Relaxed structures: GeSi13

In GeSi13, one Si atom in 39 (site 2 of 5) was replaced by Al or Sn. All runs used one cell of 42 atoms, in which the atoms and the lattice relaxed.

GeSi13 (R3), relaxed in HSE06:
{"group": "R3", "cell": {"a": 10.205, "c": 9.449}, "sites": [["Ge", "3a", 0, 0, 0.5002], ["Si", "3a", 0, 0, 0.2462], ["Si", "9b", 0.0472, 0.8093, 0.1657], ["Si", "9b", 0.0473, 0.809, 0.9162], ["Si", "9b", 0.1404, 0.4249, 0.2518], ["Si", "9b", 0.1425, 0.4287, 0.5009]]}

GeSi13 (R3), relaxed in PBEsol0:
{"group": "R3", "cell": {"a": 10.153, "c": 9.401}, "sites": [["Ge", "3a", 0, 0, 0.5002], ["Si", "3a", 0, 0, 0.2466], ["Si", "9b", 0.0472, 0.8094, 0.1658], ["Si", "9b", 0.0473, 0.8091, 0.9162], ["Si", "9b", 0.1406, 0.4253, 0.2516], ["Si", "9b", 0.1426, 0.4287, 0.5008]]}

Al substituting for Si (site 2 of 5) in GeSi13 (R3), 1 in 39, relaxed in r2SCAN:
42
Lattice="-0.0003 0.0003 -9.4455 -5.1233 -8.8735 0.0001 -10.2472 0.0004 -0.0004" pbc="T T T"
Si -10.977 -8.034 -7.875
Si -4.389 -6.771 -7.856
Si -8.06 -5.498 -7.876
Si -8.788 -1.691 -7.878
Si -2.193 -0.41 -7.891
Si -11.701 -4.219 -7.841
Ge -5.131 -2.954 -7.846
Si -8.785 -7.609 -7.092
Si -12.432 -6.346 -7.098
Si -5.88 -5.107 -7.078
Si -9.505 -3.799 -7.083
Si -2.895 -2.507 -7.079
Si -6.617 -1.241 -7.063
Si -10.249 -0.006 -7.11
Ge -15.341 -8.859 -4.707
Si -8.786 -7.608 -4.723
Si -12.397 -6.376 -4.741
Si -5.919 -5.086 -4.724
Si -9.538 -3.787 -4.719
Si -2.916 -2.479 -4.726
Si -6.587 -1.296 -4.704
Si -10.232 -5.914 -3.987
Al -3.661 -4.653 -3.95
Si -7.348 -3.397 -3.951
Si -4.396 -0.832 -3.956
Si -13.114 -8.452 -3.931
Si -6.616 -7.176 -3.937
Si -10.994 -2.111 -3.933
Si -13.171 -8.453 -1.566
Si -6.579 -7.174 -1.572
Ge -10.256 -5.914 -1.579
Si -7.319 -3.379 -1.582
Si -10.985 -2.109 -1.567
Si -4.385 -0.855 -1.588
Si -3.662 -4.65 -1.506
Si -10.98 -8.063 -0.787
Si -4.385 -6.762 -0.775
Si -8.029 -5.486 -0.788
Si -11.733 -4.201 -0.756
Si -5.125 -2.959 -0.806
Si -8.784 -1.694 -0.798
Si -2.197 -0.412 -0.807

Al substituting for Si (site 2 of 5) in GeSi13 (R3), 1 in 39, relaxed in PBEsol:
42
Lattice="-0.0003 0.0003 -9.4245 -5.1141 -8.8578 0.0001 -10.229 0.0005 -0.0004" pbc="T T T"
Si -10.957 -8.019 -7.858
Si -8.046 -5.489 -7.859
Si -8.772 -1.688 -7.862
Si -2.189 -0.408 -7.876
Si -4.381 -6.76 -7.837
Si -11.679 -4.21 -7.82
Ge -5.123 -2.947 -7.827
Si -8.769 -7.596 -7.076
Si -12.409 -6.335 -7.084
Si -5.87 -5.1 -7.062
Si -9.486 -3.792 -7.066
Si -2.889 -2.501 -7.063
Si -10.232 -0.007 -7.095
Si -6.608 -1.237 -7.045
Ge -15.31 -8.843 -4.694
Si -8.771 -7.594 -4.712
Si -12.373 -6.364 -4.733
Si -5.909 -5.078 -4.714
Si -9.523 -3.777 -4.708
Si -2.912 -2.474 -4.716
Si -6.577 -1.297 -4.69
Si -10.212 -5.902 -3.981
Si -13.085 -8.436 -3.921
Si -6.605 -7.164 -3.928
Al -3.655 -4.645 -3.94
Si -7.337 -3.393 -3.942
Si -10.976 -2.106 -3.922
Si -4.391 -0.83 -3.949
Si -13.148 -8.438 -1.561
Si -6.565 -7.16 -1.569
Ge -10.24 -5.903 -1.577
Si -7.305 -3.373 -1.579
Si -10.966 -2.106 -1.562
Si -4.377 -0.856 -1.587
Si -3.656 -4.643 -1.502
Si -10.959 -8.052 -0.787
Si -4.377 -6.751 -0.771
Si -8.014 -5.476 -0.787
Si -11.713 -4.193 -0.751
Si -5.116 -2.954 -0.804
Si -8.769 -1.691 -0.799
Si -2.193 -0.41 -0.808

Sn substituting for Si (site 2 of 5) in GeSi13 (R3), 1 in 39, relaxed in r2SCAN:
42
Lattice="0 0 -9.4914 -5.1295 -8.8847 0 -10.2594 0.0002 0" pbc="T T T"
Si -10.983 -8.05 -7.925
Si -4.4 -6.795 -7.888
Si -8.078 -5.509 -7.924
Si -11.7 -4.223 -7.871
Ge -5.145 -2.945 -7.875
Si -8.797 -1.692 -7.919
Si -2.194 -0.402 -7.943
Si -12.442 -6.363 -7.161
Si -8.795 -7.62 -7.127
Si -5.896 -5.115 -7.138
Si -9.507 -3.8 -7.111
Si -2.892 -2.502 -7.139
Si -6.632 -1.235 -7.088
Si -10.264 -0.016 -7.139
Si -8.797 -7.617 -4.754
Si -12.342 -6.461 -4.818
Si -6.027 -5.116 -4.798
Si -2.885 -2.383 -4.8
Ge -15.352 -8.873 -4.736
Si -9.549 -3.784 -4.749
Si -6.601 -1.301 -4.73
Si -10.223 -5.912 -3.999
Sn -3.665 -4.658 -3.966
Si -7.371 -3.39 -3.953
Si -4.419 -0.82 -3.968
Si -13.13 -8.481 -3.932
Si -6.629 -7.208 -3.947
Si -10.988 -2.106 -3.934
Si -13.184 -8.464 -1.567
Si -6.591 -7.176 -1.585
Ge -10.275 -5.928 -1.593
Si -7.327 -3.385 -1.586
Si -11 -2.112 -1.569
Si -4.384 -0.856 -1.604
Si -3.668 -4.656 -1.419
Si -10.985 -8.085 -0.788
Si -4.4 -6.79 -0.754
Si -8.052 -5.492 -0.789
Si -5.142 -2.945 -0.784
Si -8.795 -1.696 -0.796
Si -2.195 -0.402 -0.81
Si -11.727 -4.205 -0.732

Sn substituting for Si (site 2 of 5) in GeSi13 (R3), 1 in 39, relaxed in PBEsol0:
42
Lattice="0.0001 0.0004 -9.4352 -5.0954 -8.8249 0.0005 -10.1913 0.0002 0.0001" pbc="T T T"
Si -10.91 -7.996 -7.879
Si -8.027 -5.47 -7.879
Si -8.737 -1.681 -7.879
Si -2.179 -0.397 -7.896
Si -4.371 -6.746 -7.846
Si -11.624 -4.197 -7.83
Ge -5.109 -2.926 -7.833
Si -8.737 -7.568 -7.078
Si -12.36 -6.321 -7.114
Si -5.857 -5.077 -7.095
Si -9.447 -3.773 -7.07
Si -2.874 -2.486 -7.097
Si -10.193 -0.015 -7.097
Si -6.586 -1.23 -7.049
Si -12.265 -6.416 -4.784
Si -5.983 -5.078 -4.766
Si -2.866 -2.373 -4.768
Ge -15.252 -8.812 -4.71
Si -8.738 -7.566 -4.722
Si -9.485 -3.763 -4.722
Si -6.552 -1.29 -4.705
Si -10.156 -5.876 -3.968
Si -13.046 -8.428 -3.908
Si -6.585 -7.159 -3.92
Sn -3.64 -4.628 -3.938
Si -7.324 -3.363 -3.927
Si -10.911 -2.09 -3.911
Si -4.385 -0.813 -3.939
Si -13.097 -8.408 -1.558
Si -6.55 -7.129 -1.571
Ge -10.204 -5.889 -1.58
Si -7.28 -3.361 -1.575
Si -10.925 -2.097 -1.561
Si -4.355 -0.847 -1.588
Si -3.644 -4.625 -1.412
Si -10.916 -8.026 -0.785
Si -4.372 -6.746 -0.752
Si -7.997 -5.454 -0.787
Si -5.109 -2.925 -0.779
Si -8.738 -1.684 -0.797
Si -2.179 -0.405 -0.806
Si -11.647 -4.177 -0.734
